Relaxed structures: ZrTiN2

Films of ZrTiN2 with (11-20) faces were cut to different thicknesses. Each has the bulk's composition, and bare surfaces. Indices refer to the conventional cell of the ordered crystal (R-3m). On the cubic axes of the simpler crystal in which Ti and Zr aren't told apart, (11-20) is of the type {110}. The in-plane lattice was held at the bulk's, and all atoms relaxed.

The (11-20) surface of ZrTiN2 (R-3m), 4.6 Å film, relaxed in LDA (VASP):
12
Lattice="5.3328 -0.0001 0 -1.7881 5.0409 0 0 0 16.088" pbc="T T F"
N 0.781 1.264 6.546
N 2.764 3.777 6.546
Zr 2.666 0 6.56
Ti -0.894 2.52 6.729
Ti 0 0 8.044
N 3.609 1.248 8.044
Zr 1.772 2.52 8.044
N -0.065 3.793 8.044
Ti -0.894 2.52 9.359
Zr 2.666 0 9.528
N 0.781 1.264 9.542
N 2.764 3.777 9.542

The (11-20) surface of ZrTiN2 (R-3m), 6.2 Å film, relaxed in LDA (VASP):
16
Lattice="5.3328 -0.0001 0 -1.7881 5.0409 0 0 0 17.6319" pbc="T T F"
Zr 2.666 0 6.548
N 0.792 1.259 6.561
N 2.753 3.781 6.561
Ti -0.894 2.52 6.764
Ti 0 0 7.94
N 3.62 1.261 7.992
Zr 1.772 2.52 8.013
N -0.075 3.779 7.992
Zr 2.666 0 9.618
N 0.819 1.259 9.64
N 2.726 3.782 9.64
Ti -0.894 2.52 9.692
Ti 0 0 10.868
N 3.647 1.261 11.071
Zr 1.772 2.52 11.084
N -0.102 3.78 11.071

The (11-20) surface of ZrTiN2 (R-3m), 7.7 Å film, relaxed in LDA (VASP):
20
Lattice="5.3328 -0.0001 0 -1.7881 5.0409 0 0 0 19.1759" pbc="T T F"
Zr 2.666 0 6.555
N 0.791 1.258 6.559
N 2.754 3.783 6.559
Ti -0.894 2.52 6.771
Ti 0 0 7.913
N 3.624 1.265 8.016
Zr 1.772 2.52 7.967
N -0.079 3.776 8.016
Zr 2.666 0 9.588
N 0.8 1.245 9.588
Ti -0.894 2.52 9.588
N 2.744 3.796 9.588
N 3.624 1.265 11.16
Zr 1.772 2.52 11.209
N -0.079 3.776 11.16
Ti 0 0 11.263
Ti -0.894 2.52 12.405
Zr 2.666 0 12.621
N 0.791 1.258 12.617
N 2.754 3.783 12.617

The (11-20) surface of ZrTiN2 (R-3m), 9.3 Å film, relaxed in LDA (VASP):
24
Lattice="5.3328 -0.0001 0 -1.7881 5.0409 0 0 0 20.7199" pbc="T T F"
Zr 2.666 0 6.563
N 0.785 1.264 6.558
N 2.76 3.777 6.558
Ti -0.894 2.52 6.754
Ti 0 0 7.939
N 3.622 1.267 8.018
Zr 1.772 2.52 7.981
N -0.078 3.774 8.018
Zr 2.666 0 9.564
N 0.806 1.233 9.6
Ti -0.894 2.52 9.569
N 2.739 3.808 9.6
N 3.633 1.288 11.12
N -0.088 3.753 11.12
Ti 0 0 11.151
Zr 1.772 2.52 11.156
Zr 2.666 0 12.739
N 0.816 1.254 12.702
N 2.728 3.787 12.702
Ti -0.894 2.52 12.781
Ti 0 0 13.966
N 3.654 1.257 14.162
Zr 1.772 2.52 14.157
N -0.109 3.784 14.162
